Relaxed structures: BeZn7Te8

In BeZn7Te8, one Zn atom in 14 (site 1 of 4) was replaced by Al, In or Hg. All runs used one cell of 32 atoms, in which the atoms and the lattice relaxed.

BeZn7Te8 (Amm2), relaxed in PBEsol:
{"group": "Amm2", "cell": {"a": 8.504, "b": 8.504, "c": 11.997}, "sites": [["Be", "2b", 0.5, 0, 0.7492], ["Te", "4c", 0.25, 0, 0.125], ["Te", "4c", 0.2634, 0, 0.6303], ["Te", "4d", 0, 0.2488, 0.3775], ["Te", "4e", 0.5, 0.2377, 0.8672], ["Zn", "2a", 0, 0, 0.2506], ["Zn", "2a", 0, 0, 0.7498], ["Zn", "2b", 0.5, 0, 0.2506], ["Zn", "8f", 0.2551, 0.249, 0.4999]]}

Al substituting for Zn (site 1 of 4) in BeZn7Te8 (Amm2), 1 in 14, relaxed in r2SCAN:
32
Lattice="0.0002 -8.6114 -0.0123 8.6581 -0.0002 0.0009 0.0015 0.0172 12.0486" pbc="T T T"
Zn 2.211 -2.158 0
Zn 6.452 -2.157 0.003
Te 2.166 -0.002 1.513
Te 6.496 0.001 1.514
Te 2.29 -4.309 1.558
Te 6.368 -4.308 1.563
Zn 0.006 -8.584 2.995
Zn 4.329 -8.579 2.992
Zn 0.005 -4.332 2.96
Be 4.324 -4.329 2.979
Te 4.338 -6.344 4.422
Te 4.363 -2.257 4.422
Te 8.651 -6.46 4.545
Te 8.626 -2.15 4.542
Zn 6.452 -6.452 6.019
Zn 2.206 -6.445 5.971
Al 2.203 -2.133 5.984
Zn 6.45 -2.133 6.064
Te 2.169 -4.29 7.53
Te 6.493 -4.301 7.535
Te 2.283 -8.592 7.585
Te 6.372 -8.594 7.587
Be 4.353 0 9.039
Zn 8.626 0.007 9.05
Zn 4.356 -4.284 9.065
Zn 8.634 -4.28 9.057
Te 4.324 -6.561 10.438
Te 4.333 -2.03 10.461
Te 0.011 -6.437 10.56
Te 0.004 -2.148 10.584
Zn 2.212 -6.44 12.036
Zn 6.453 -6.434 12.025

Al substituting for Zn (site 1 of 4) in BeZn7Te8 (Amm2), 1 in 14, relaxed in PBEsol:
32
Lattice="0 -8.5462 -0.0137 8.5863 0 0.0009 0.0013 0.0193 11.9529" pbc="T T T"
Zn 2.194 -2.144 -0.001
Zn 6.398 -2.142 0.003
Te 2.275 -4.277 1.546
Te 2.148 -0.003 1.499
Te 6.443 0.002 1.499
Te 6.313 -4.277 1.551
Zn 0.006 -4.3 2.931
Zn 0.005 -8.519 2.971
Zn 4.293 -8.512 2.966
Be 4.289 -4.293 2.955
Te 4.303 -6.291 4.381
Te 4.337 -2.243 4.371
Te 8.579 -6.411 4.508
Te 8.544 -2.137 4.498
Zn 2.19 -6.395 5.922
Al 2.186 -2.112 5.937
Zn 6.396 -6.404 5.968
Zn 6.392 -2.114 6.023
Te 2.267 -8.514 7.535
Te 6.315 -8.525 7.529
Te 2.151 -4.265 7.478
Te 6.438 -4.27 7.475
Zn 4.319 -4.249 8.996
Zn 8.563 -4.246 8.986
Be 4.314 0.004 8.967
Zn 8.556 0.009 8.975
Te 4.288 -6.513 10.351
Te 4.298 -2.008 10.375
Te 0.01 -6.387 10.477
Te 0.004 -2.128 10.501
Zn 2.195 -6.387 11.94
Zn 6.398 -6.381 11.927

In substituting for Zn (site 1 of 4) in BeZn7Te8 (Amm2), 1 in 14, relaxed in r2SCAN:
32
Lattice="-0.0013 -8.6505 -0.024 8.6237 0.0013 -0.0088 -0.0124 0.0339 12.2207" pbc="T T T"
Zn 2.204 -6.484 -0.019
Zn 6.437 -6.482 0.007
Te 6.36 -4.334 1.529
Te 2.15 -0.007 1.514
Te 6.471 -0.006 1.49
Te 2.269 -4.328 1.558
Zn 4.324 -8.633 2.976
Zn 8.607 -8.639 2.995
Zn 8.61 -4.353 2.984
Be 4.339 -4.348 2.968
Te 4.447 -2.281 4.337
Te 4.32 -6.389 4.438
Te 8.515 -2.169 4.491
Te 8.606 -6.502 4.56
Zn 2.193 -6.457 6.008
Zn 6.418 -6.477 6.082
Zn 6.42 -2.141 6.098
In 2.232 -2.09 6.214
Te 6.444 -4.31 7.612
Te 6.333 0.023 7.689
Te 2.129 -4.508 7.758
Te 2.241 -8.355 7.853
Be 4.322 -8.564 9.18
Zn 8.553 -8.58 9.192
Zn 4.329 -4.317 9.196
Zn 8.555 -4.324 9.196
Te 4.34 -6.55 10.639
Te 4.293 -2.024 10.578
Te 8.588 -6.443 10.749
Te 8.61 -2.144 10.691
Zn 2.184 -2.136 12.202
Zn 6.412 -2.136 12.185

In substituting for Zn (site 1 of 4) in BeZn7Te8 (Amm2), 1 in 14, relaxed in PBEsol:
32
Lattice="-0.0019 -8.5755 -0.0293 8.5573 0.0019 -0.0069 -0.0098 0.0414 12.1207" pbc="T T T"
Zn 6.387 -6.423 0.007
Te 2.255 -4.292 1.545
Te 6.307 -4.293 1.519
Te 2.133 -0.008 1.502
Te 6.422 -0.01 1.481
Zn 4.289 -8.561 2.949
Be 4.303 -4.312 2.942
Zn 8.545 -4.317 2.953
Zn 8.545 0.006 2.999
Te 4.411 -2.267 4.303
Te 4.293 -6.33 4.39
Te 8.535 -6.447 4.518
Te 8.447 -2.157 4.461
Zn 2.179 -6.391 5.938
Zn 6.367 -6.418 6.03
Zn 6.367 -2.117 6.054
In 2.214 -2.045 6.167
Te 6.395 -4.27 7.549
Te 6.282 0.026 7.631
Te 2.115 -4.458 7.686
Te 2.23 -8.252 7.796
Be 4.295 -8.485 9.102
Zn 8.485 -8.501 9.112
Zn 4.297 -4.271 9.12
Zn 8.491 -4.278 9.117
Te 4.31 -6.49 10.545
Te 4.262 -1.996 10.487
Te 8.547 -2.12 10.606
Te 8.526 -6.381 10.66
Zn 2.18 -6.386 12.095
Zn 2.172 -2.111 12.101
Zn 6.363 -2.111 12.083

Hg substituting for Zn (site 1 of 4) in BeZn7Te8 (Amm2), 1 in 14, relaxed in r2SCAN:
32
Lattice="-0.0001 -8.6085 -0.0022 8.6092 0.0001 -0.0002 -0.0002 0.0031 12.1622" pbc="T T T"
Zn 2.196 -6.452 0.001
Zn 6.418 -6.452 -0.003
Zn 2.194 -2.16 -0.001
Te 6.457 -8.6 1.493
Te 2.152 -0.002 1.52
Te 2.265 -4.308 1.577
Te 6.347 -4.319 1.553
Zn 4.317 -8.59 3.014
Zn 8.596 -8.586 3.019
Be 4.321 -4.324 2.999
Zn 8.599 -4.329 3.012
Te 4.403 -2.258 4.373
Te 4.308 -6.357 4.467
Te 8.507 -2.144 4.495
Te 0.004 -6.469 4.589
Zn 2.199 -6.457 6.074
Zn 6.417 -6.462 6.079
Hg 2.198 -2.123 6.08
Zn 6.409 -2.145 6.084
Te 6.452 -4.302 7.601
Te 2.148 -4.397 7.693
Te 6.342 0.002 7.664
Te 2.262 -8.501 7.759
Be 4.32 -8.588 9.139
Zn 8.585 -8.593 9.149
Zn 4.323 -4.311 9.151
Zn 8.582 -4.314 9.154
Te 4.319 -6.554 10.576
Te 4.305 -2.048 10.555
Te 8.6 -6.443 10.695
Te 8.608 -2.161 10.672
Zn 6.416 -2.157 12.157

Hg substituting for Zn (site 1 of 4) in BeZn7Te8 (Amm2), 1 in 14, relaxed in PBEsol:
32
Lattice="-0.0001 -8.5404 -0.0019 8.5406 0.0001 0.0002 0.0002 0.0026 12.0584" pbc="T T T"
Zn 2.181 -6.399 0.001
Zn 6.365 -6.399 -0.002
Zn 2.178 -2.145 -0.001
Te 6.406 -8.532 1.481
Te 6.292 -4.284 1.544
Te 2.134 -0.001 1.506
Te 2.25 -4.273 1.567
Zn 4.282 -8.521 2.99
Zn 8.528 -8.516 2.995
Be 4.286 -4.29 2.975
Zn 8.531 -4.294 2.986
Te 4.368 -2.244 4.333
Te 4.275 -6.302 4.424
Te 8.44 -2.126 4.459
Te 0.004 -6.416 4.552
Zn 2.184 -6.409 6.02
Zn 6.365 -6.412 6.027
Hg 2.181 -2.109 6.028
Zn 6.356 -2.126 6.035
Te 6.401 -4.269 7.536
Te 2.131 -4.364 7.627
Te 6.289 0.002 7.602
Te 2.249 -8.436 7.695
Be 4.288 -8.522 9.061
Zn 8.518 -8.526 9.069
Zn 4.289 -4.277 9.075
Zn 8.513 -4.28 9.076
Te 4.285 -6.507 10.482
Te 4.271 -2.028 10.461
Te 8.533 -6.393 10.605
Te 0 -2.144 10.582
Zn 6.364 -2.142 12.054
